Relaxed structures: Mo4W5

Biaxial strain was applied to Mo4W5 in the (001) plane. Positive strain is tensile. Indices refer to the conventional cell of the ordered crystal (C2/m). On the cubic axes of the simpler crystal in which Mo and W aren't told apart, (001) is of the type {411}. The atoms and the rest of the lattice relaxed, so that the only stress is the imposed one.

Mo4W5 (C2/m), -1% biaxial strain in the (001) plane, relaxed in r2SCAN (VASP):
{"group": "C2/m", "cell": {"a": 9.39, "b": 4.431, "c": 8.217, "beta": 124.51}, "sites": [["Mo", "4i", 0.0552, 0.5, 0.2223], ["Mo", "4i", 0.1668, 0.5, 0.6667], ["W", "2a", 0, 0, 0], ["W", "4i", 0.1114, 0, 0.4445], ["W", "4i", 0.2222, 0, 0.8882]]}

Mo4W5 (C2/m), -1% biaxial strain in the (001) plane, relaxed in PBEsol (VASP):
{"group": "C2/m", "cell": {"a": 9.328, "b": 4.406, "c": 8.171, "beta": 124.55}, "sites": [["Mo", "4i", 0.0553, 0.5, 0.2224], ["Mo", "4i", 0.1668, 0.5, 0.6668], ["W", "2a", 0, 0, 0], ["W", "4i", 0.1114, 0, 0.4445], ["W", "4i", 0.2222, 0, 0.8881]]}

Mo4W5 (C2/m), -2% biaxial strain in the (001) plane, relaxed in r2SCAN (VASP):
{"group": "C2/m", "cell": {"a": 9.295, "b": 4.387, "c": 8.229, "beta": 123.94}, "sites": [["Mo", "4i", 0.0552, 0.5, 0.2223], ["Mo", "4i", 0.1667, 0.5, 0.6667], ["W", "2a", 0, 0, 0], ["W", "4i", 0.1114, 0, 0.4444], ["W", "4i", 0.2223, 0, 0.8881]]}

Mo4W5 (C2/m), -2% biaxial strain in the (001) plane, relaxed in PBEsol (VASP):
{"group": "C2/m", "cell": {"a": 9.234, "b": 4.362, "c": 8.186, "beta": 123.98}, "sites": [["Mo", "4i", 0.0552, 0.5, 0.2224], ["Mo", "4i", 0.1667, 0.5, 0.6668], ["W", "2a", 0, 0, 0], ["W", "4i", 0.1115, 0, 0.4444], ["W", "4i", 0.2223, 0, 0.888]]}

Mo4W5 (C2/m), -3% biaxial strain in the (001) plane, relaxed in r2SCAN (VASP):
{"group": "C2/m", "cell": {"a": 9.2, "b": 4.342, "c": 8.248, "beta": 123.36}, "sites": [["Mo", "4i", 0.0551, 0.5, 0.2224], ["Mo", "4i", 0.1665, 0.5, 0.6667], ["W", "2a", 0, 0, 0], ["W", "4i", 0.1115, 0, 0.4443], ["W", "4i", 0.2225, 0, 0.8881]]}

Mo4W5 (C2/m), -3% biaxial strain in the (001) plane, relaxed in PBEsol (VASP):
{"group": "C2/m", "cell": {"a": 9.14, "b": 4.317, "c": 8.203, "beta": 123.37}, "sites": [["Mo", "4i", 0.0551, 0.5, 0.2225], ["Mo", "4i", 0.1665, 0.5, 0.6667], ["W", "2a", 0, 0, 0], ["W", "4i", 0.1115, 0, 0.4443], ["W", "4i", 0.2225, 0, 0.8879]]}

Mo4W5 (C2/m), -3% biaxial strain in the (001) plane, other dimensions held, relaxed in r2SCAN (VASP):
{"group": "C2/m", "cell": {"a": 9.2, "b": 4.342, "c": 8.128, "beta": 124.26}, "sites": [["Mo", "4i", 0.0551, 0.5, 0.2224], ["Mo", "4i", 0.1666, 0.5, 0.6667], ["W", "2a", 0, 0, 0], ["W", "4i", 0.1116, 0, 0.4445], ["W", "4i", 0.2223, 0, 0.888]]}

Mo4W5 (C2/m), -3% biaxial strain in the (001) plane, other dimensions held, relaxed in PBEsol (VASP):
{"group": "C2/m", "cell": {"a": 9.14, "b": 4.317, "c": 8.08, "beta": 124.29}, "sites": [["Mo", "4i", 0.0551, 0.5, 0.2225], ["Mo", "4i", 0.1665, 0.5, 0.6667], ["W", "2a", 0, 0, 0], ["W", "4i", 0.1117, 0, 0.4445], ["W", "4i", 0.2224, 0, 0.8879]]}
